Relaxed structures: Sn2GeSi5

In Sn2GeSi5, every Ge atom was replaced by C or Pb. Each began in the structure of Sn2GeSi5, and the atoms and the lattice relaxed within its symmetry.

Sn2GeSi5 (Cmm2), relaxed in r2SCAN (our DFT code):
{"group": "Cmm2", "cell": {"a": 8.094, "b": 8.115, "c": 5.784}, "sites": [["Ge", "2a", 0, 0, 0.976], ["Si", "2b", 0, 0.5, 0.9748], ["Si", "4c", 0.25, 0.25, 0.5243], ["Si", "4e", 0, 0.2522, 0.7479], ["Sn", "4d", 0.2475, 0.5, 0.2525]]}

Sn2GeSi5 (Cmm2), relaxed in SCAN (VASP):
{"group": "Cmm2", "cell": {"a": 8.065, "b": 8.089, "c": 5.765}, "sites": [["Ge", "2a", 0, 0, 0.9736], ["Si", "2b", 0, 0.5, 0.9761], ["Si", "4c", 0.25, 0.25, 0.5248], ["Si", "4e", 0, 0.2531, 0.7479], ["Sn", "4d", 0.2485, 0.5, 0.2525]]}

Sn2GeSi5 (Cmm2), relaxed in MS0 (VASP):
{"group": "Cmm2", "cell": {"a": 8.069, "b": 8.088, "c": 5.804}, "sites": [["Ge", "2a", 0, 0, 0.9764], ["Si", "2b", 0, 0.5, 0.9745], ["Si", "4c", 0.25, 0.25, 0.5246], ["Si", "4e", 0, 0.2522, 0.748], ["Sn", "4d", 0.2477, 0.5, 0.252]]}

Sn2GeSi5 (Cmm2), relaxed in LDA (CP2K):
{"group": "Cmm2", "cell": {"a": 7.993, "b": 8.012, "c": 5.691}, "sites": [["Ge", "2a", 0, 0, 0.9774], ["Si", "2b", 0, 0.5, 0.9764], ["Si", "4c", 0.25, 0.25, 0.5228], ["Si", "4e", 0, 0.2521, 0.748], ["Sn", "4d", 0.2478, 0.5, 0.2523]]}

Sn2CSi5 (Cmm2), relaxed in r2SCAN (our DFT code):
{"group": "Cmm2", "cell": {"a": 7.621, "b": 7.765, "c": 5.516}, "sites": [["C", "2a", 0, 0, 0.0279], ["Si", "2b", 0, 0.5, 0.0347], ["Si", "4c", 0.25, 0.25, 0.4678], ["Si", "4d", 0.2198, 0, 0.2275], ["Sn", "4e", 0, 0.234, 0.7734]]}

Sn2CSi5 (Cmm2), relaxed in SCAN (VASP):
{"group": "Cmm2", "cell": {"a": 7.596, "b": 7.749, "c": 5.516}, "sites": [["C", "2a", 0, 0, 0.0288], ["Si", "2b", 0, 0.5, 0.0348], ["Si", "4c", 0.25, 0.25, 0.4675], ["Si", "4d", 0.2201, 0, 0.2279], ["Sn", "4e", 0, 0.2347, 0.7728]]}

Sn2CSi5 (Cmm2), relaxed in MS0 (VASP):
{"group": "Cmm2", "cell": {"a": 7.606, "b": 7.778, "c": 5.524}, "sites": [["C", "2a", 0, 0, 0.0319], ["Si", "2b", 0, 0.5, 0.0293], ["Si", "4c", 0.25, 0.25, 0.4681], ["Si", "4d", 0.2223, 0, 0.2284], ["Sn", "4e", 0, 0.2325, 0.7729]]}

Sn2CSi5 (Cmm2), relaxed in LDA (CP2K):
{"group": "Cmm2", "cell": {"a": 7.532, "b": 7.664, "c": 5.422}, "sites": [["C", "2a", 0, 0, 0.0257], ["Si", "2b", 0, 0.5, 0.0351], ["Si", "4c", 0.25, 0.25, 0.4695], ["Si", "4d", 0.2188, 0, 0.2267], ["Sn", "4e", 0, 0.2345, 0.7734]]}

Sn2PbSi5 (Cmm2), relaxed in r2SCAN (our DFT code):
{"group": "Cmm2", "cell": {"a": 8.251, "b": 8.368, "c": 5.936}, "sites": [["Pb", "2a", 0, 0, 0.9729], ["Si", "2b", 0, 0.5, 0.9761], ["Si", "4c", 0.25, 0.25, 0.5226], ["Si", "4e", 0, 0.2653, 0.7378], ["Sn", "4d", 0.2381, 0.5, 0.265]]}

Sn2PbSi5 (Cmm2), relaxed in PBEsol (our DFT code):
{"group": "Cmm2", "cell": {"a": 8.213, "b": 8.353, "c": 5.914}, "sites": [["Pb", "2a", 0, 0, 0.971], ["Si", "2b", 0, 0.5, 0.976], ["Si", "4c", 0.25, 0.25, 0.523], ["Si", "4e", 0, 0.2661, 0.7376], ["Sn", "4d", 0.238, 0.5, 0.2659]]}

Sn2PbSi5 (Cmm2), relaxed in SCAN (VASP):
{"group": "Cmm2", "cell": {"a": 8.202, "b": 8.344, "c": 5.907}, "sites": [["Pb", "2a", 0, 0, 0.9679], ["Si", "2b", 0, 0.5, 0.9796], ["Si", "4c", 0.25, 0.25, 0.5233], ["Si", "4e", 0, 0.2672, 0.7383], ["Sn", "4d", 0.242, 0.5, 0.2646]]}

Sn2PbSi5 (Cmm2), relaxed in MS0 (VASP):
{"group": "Cmm2", "cell": {"a": 8.21, "b": 8.357, "c": 5.928}, "sites": [["Pb", "2a", 0, 0, 0.9721], ["Si", "2b", 0, 0.5, 0.9772], ["Si", "4c", 0.25, 0.25, 0.523], ["Si", "4e", 0, 0.266, 0.7382], ["Sn", "4d", 0.2403, 0.5, 0.2641]]}

Sn2PbSi5 (Cmm2), relaxed in LDA (CP2K):
{"group": "Cmm2", "cell": {"a": 8.135, "b": 8.226, "c": 5.821}, "sites": [["Pb", "2a", 0, 0, 0.977], ["Si", "2b", 0, 0.5, 0.9769], ["Si", "4c", 0.25, 0.25, 0.5213], ["Si", "4e", 0, 0.2634, 0.7387], ["Sn", "4d", 0.239, 0.5, 0.2631]]}

Sn2PbSi5 (Cmm2), held on the lattice of Sn2GeSi5, relaxed in r2SCAN (our DFT code):
{"group": "Cmm2", "cell": {"a": 8.094, "b": 8.115, "c": 5.783}, "sites": [["Pb", "2a", 0, 0, 0.973], ["Si", "2b", 0, 0.5, 0.9758], ["Si", "4c", 0.25, 0.25, 0.5245], ["Si", "4e", 0, 0.2657, 0.7365], ["Sn", "4d", 0.2371, 0.5, 0.2647]]}

Sn2PbSi5 (Cmm2), held on the lattice of Sn2GeSi5, relaxed in SCAN (VASP):
{"group": "Cmm2", "cell": {"a": 8.065, "b": 8.091, "c": 5.766}, "sites": [["Pb", "2a", 0, 0, 0.9757], ["Si", "2b", 0, 0.5, 0.9737], ["Si", "4c", 0.25, 0.25, 0.5246], ["Si", "4e", 0, 0.2645, 0.7368], ["Sn", "4d", 0.2364, 0.5, 0.2639]]}

Sn2PbSi5 (Cmm2), held on the lattice of Sn2GeSi5, relaxed in MS0 (VASP):
{"group": "Cmm2", "cell": {"a": 8.069, "b": 8.088, "c": 5.804}, "sites": [["Pb", "2a", 0, 0, 0.973], ["Si", "2b", 0, 0.5, 0.977], ["Si", "4c", 0.25, 0.25, 0.5246], ["Si", "4e", 0, 0.2661, 0.7367], ["Sn", "4d", 0.2392, 0.5, 0.2637]]}

Sn2PbSi5 (Cmm2), held on the lattice of Sn2GeSi5, relaxed in LDA (CP2K):
{"group": "Cmm2", "cell": {"a": 7.991, "b": 8.013, "c": 5.69}, "sites": [["Pb", "2a", 0, 0, 0.9772], ["Si", "2b", 0, 0.5, 0.9765], ["Si", "4c", 0.25, 0.25, 0.5227], ["Si", "4e", 0, 0.2637, 0.7376], ["Sn", "4d", 0.2382, 0.5, 0.2628]]}
